Relaxed structures from a DFT study of 3C-SiC (F-43m) with Al on 3.7% of the C sites (1.8×10²¹ cm⁻³); periodic array of neutral dopants, at the undoped r2SCAN lattice

They can include metastable forms, forms that only their symmetry keeps from distorting, and reference structures, such as a clean host or a free molecule. Many lattices were held, and may come from another functional.

A doped cell (AlSi27C26, net moment 0.9 μB), relaxed in r2SCAN on the undoped crystal's lattice:
{"group": "F-43m", "cell": {"a": 13.07}, "sites": [["Al", "4d", 0.25, 0.25, 0.75], ["C", "16e", 0.0833, 0.0833, 0.0833], ["C", "16e", 0.0833, 0.0833, 0.4167], ["C", "24g", 0.0832, 0.25, 0.25], ["C", "48h", 0.0801, 0.0801, 0.7491], ["Si", "4b", 0, 0, 0.5], ["Si", "16e", 0.1537, 0.1537, 0.8463], ["Si", "16e", 0.1666, 0.1666, 0.1666], ["Si", "24f", 0, 0, 0.1669], ["Si", "48h", 0.0003, 0.1666, 0.3334]]}
